Relaxed structures: Si5Ge4Sn

The amount of Sb in Si5Ge4Sn was varied, by putting it in place of one Ge atom (next to 4 Si) in cells of 30 and 10 atoms. In each cell the atoms and the lattice relaxed.

Si5Ge4Sn (R3m), relaxed in r2SCAN (VASP):
{"group": "R3m", "cell": {"a": 3.981, "c": 49.028}, "sites": [["Ge", "3a", 0, 0, 0.2973], ["Ge", "3a", 0, 0, 0.3469], ["Ge", "3a", 0, 0, 0.5488], ["Ge", "3a", 0, 0, 0.947], ["Si", "3a", 0, 0, 0.1033], ["Si", "3a", 0, 0, 0.1515], ["Si", "3a", 0, 0, 0.4997], ["Si", "3a", 0, 0, 0.7552], ["Si", "3a", 0, 0, 0.898], ["Sn", "3a", 0, 0, 0.7022]]}

Si5Ge4Sn (R3m), relaxed in PBEsol (VASP):
{"group": "R3m", "cell": {"a": 3.973, "c": 48.966}, "sites": [["Ge", "3a", 0, 0, 0.2972], ["Ge", "3a", 0, 0, 0.3469], ["Ge", "3a", 0, 0, 0.5487], ["Ge", "3a", 0, 0, 0.9468], ["Si", "3a", 0, 0, 0.1034], ["Si", "3a", 0, 0, 0.1516], ["Si", "3a", 0, 0, 0.4995], ["Si", "3a", 0, 0, 0.7555], ["Si", "3a", 0, 0, 0.8978], ["Sn", "3a", 0, 0, 0.7027]]}

Si5Ge4Sn (R3m), relaxed in LDA (SIESTA):
{"group": "R3m", "cell": {"a": 3.969, "c": 48.858}, "sites": [["Ge", "3a", 0, 0, 0.2973], ["Ge", "3a", 0, 0, 0.3471], ["Ge", "3a", 0, 0, 0.5487], ["Ge", "3a", 0, 0, 0.9468], ["Si", "3a", 0, 0, 0.1033], ["Si", "3a", 0, 0, 0.1515], ["Si", "3a", 0, 0, 0.4994], ["Si", "3a", 0, 0, 0.7555], ["Si", "3a", 0, 0, 0.8978], ["Sn", "3a", 0, 0, 0.7026]]}

Sb substituting for Ge (next to 4 Si) in Si5Ge4Sn (R3m), 8.33% Sb, relaxed in r2SCAN (VASP):
30
Lattice="-6.0216 -3.4766 -0.0005 -0.0014 -6.9508 -0.0002 2.0082 1.1594 16.3314" pbc="T T T"
Ge -4.024 -9.268 1.734
Ge -2.007 -5.792 1.737
Ge -0.004 -2.324 1.735
Ge -4.01 -6.949 2.552
Ge -2.02 -3.472 2.552
Ge -0.004 -0.013 2.552
Si -3.882 -6.874 4.942
Si -2.143 -3.399 4.943
Si -0.001 -0.156 4.943
Ge -4.016 -4.635 5.814
Sb -0.001 -4.634 5.778
Ge -2.008 -1.159 5.814
Si -4.014 -4.634 8.227
Si -2.007 -1.158 8.228
Si 0.001 -4.633 8.372
Si -2.026 -5.803 8.935
Si -3.992 -2.329 8.935
Si 0.001 -2.292 8.935
Si -2.01 -5.793 11.292
Si -4.007 -2.321 11.292
Si 0.001 -2.309 11.292
Si -4.017 -6.952 11.981
Si 0.001 -6.944 11.99
Si -2.001 -3.477 11.99
Sn -4.014 -6.951 14.575
Sn 0.001 -6.947 14.59
Sn -2.003 -3.475 14.59
Ge -2.011 -8.105 15.628
Ge -4.012 -4.639 15.628
Ge 0.008 -4.629 15.633

Sb substituting for Ge (next to 4 Si) in Si5Ge4Sn (R3m), 8.33% Sb, relaxed in PBEsol (VASP):
30
Lattice="-6.0093 -3.4695 -0.0009 -0.0014 -6.9364 -0.0004 2.0049 1.1575 16.3133" pbc="T T T"
Ge -4.011 -9.247 1.734
Ge -2 -5.779 1.741
Ge 0 -2.316 1.735
Ge -4 -6.933 2.552
Ge -2.011 -3.463 2.552
Ge 0.001 -0.009 2.553
Si -3.871 -6.859 4.94
Si -2.138 -3.39 4.94
Si 0.001 -0.156 4.941
Ge -4.005 -4.625 5.818
Sb 0 -4.624 5.78
Ge -2.002 -1.156 5.818
Si -4.006 -4.626 8.226
Si -2.003 -1.156 8.226
Si 0 -4.624 8.374
Si -2.024 -5.792 8.924
Si -3.984 -2.325 8.923
Si 0 -2.287 8.924
Si -2.006 -5.782 11.277
Si -4 -2.317 11.277
Si -0.001 -2.305 11.278
Si -4.01 -6.939 11.954
Si 0 -6.931 11.965
Si -1.998 -3.47 11.965
Sn -4.009 -6.938 14.542
Sn 0 -6.933 14.558
Sn -2 -3.469 14.558
Ge -2.009 -8.089 15.611
Ge -4.005 -4.631 15.611
Ge 0.006 -4.62 15.62

Sb substituting for Ge (next to 4 Si) in Si5Ge4Sn (R3m), 8.33% Sb, relaxed in LDA (SIESTA):
30
Lattice="-6.0062 -3.4677 -0.0006 -0.0012 -6.9332 -0.0003 2.0034 1.1566 16.2645" pbc="T T T"
Ge -4.009 -9.244 1.723
Ge -2 -5.777 1.729
Ge -0.001 -2.315 1.724
Ge -3.999 -6.931 2.542
Ge -2.01 -3.462 2.543
Ge 0 -0.009 2.543
Si -3.875 -6.859 4.929
Si -2.133 -3.391 4.93
Si 0 -0.15 4.93
Ge -4.004 -4.623 5.805
Sb 0 -4.622 5.771
Ge -2.002 -1.155 5.805
Si -4.004 -4.623 8.213
Si -2.002 -1.155 8.213
Si 0 -4.622 8.36
Si -2.023 -5.79 8.898
Si -3.982 -2.324 8.898
Si 0 -2.285 8.898
Si -2.005 -5.779 11.249
Si -3.998 -2.315 11.248
Si 0 -2.304 11.249
Si -4.008 -6.936 11.916
Si 0 -6.927 11.927
Si -1.997 -3.469 11.927
Sn -4.006 -6.934 14.497
Sn 0 -6.93 14.512
Sn -1.999 -3.468 14.512
Ge -2.007 -8.085 15.552
Ge -4.003 -4.628 15.552
Ge 0.006 -4.618 15.559

Sb substituting for Ge (next to 4 Si) in Si5Ge4Sn (R3m), 25% Sb, relaxed in r2SCAN (VASP):
10
Lattice="2.016 3.4919 0 -2.016 3.4919 0 0 -2.3279 16.8015" pbc="T T T"
Ge 0 4.656 1.673
Ge 0 0 2.48
Si 0 0 4.871
Sb 0 2.328 6.024
Si 0 2.328 8.725
Si 0 4.656 9.338
Si 0 4.656 11.696
Si 0 0 12.382
Sn 0 0 14.987
Ge 0 2.328 16.03

Sb substituting for Ge (next to 4 Si) in Si5Ge4Sn (R3m), 25% Sb, relaxed in PBEsol (VASP):
10
Lattice="2.0111 3.4833 0 -2.0111 3.4833 0 0 -2.3222 16.7625" pbc="T T T"
Ge 0 4.644 1.674
Ge 0 0 2.479
Si 0 0 4.871
Sb 0 2.322 6.035
Si 0 2.322 8.711
Si 0 4.644 9.308
Si 0 4.644 11.664
Si 0 0 12.335
Sn 0 0 14.933
Ge 0 2.322 15.994

Sb substituting for Ge (next to 4 Si) in Si5Ge4Sn (R3m), 25% Sb, relaxed in LDA (SIESTA):
10
Lattice="2.0106 3.4825 0 -2.0106 3.4825 0 0 -2.3217 16.7086" pbc="T T T"
Ge 0 4.643 1.664
Ge 0 0 2.472
Si 0 0 4.864
Sb 0 2.322 6.018
Si 0 2.322 8.689
Si 0 4.643 9.276
Si 0 4.643 11.63
Si 0 0 12.294
Sn 0 0 14.884
Ge 0 2.322 15.929
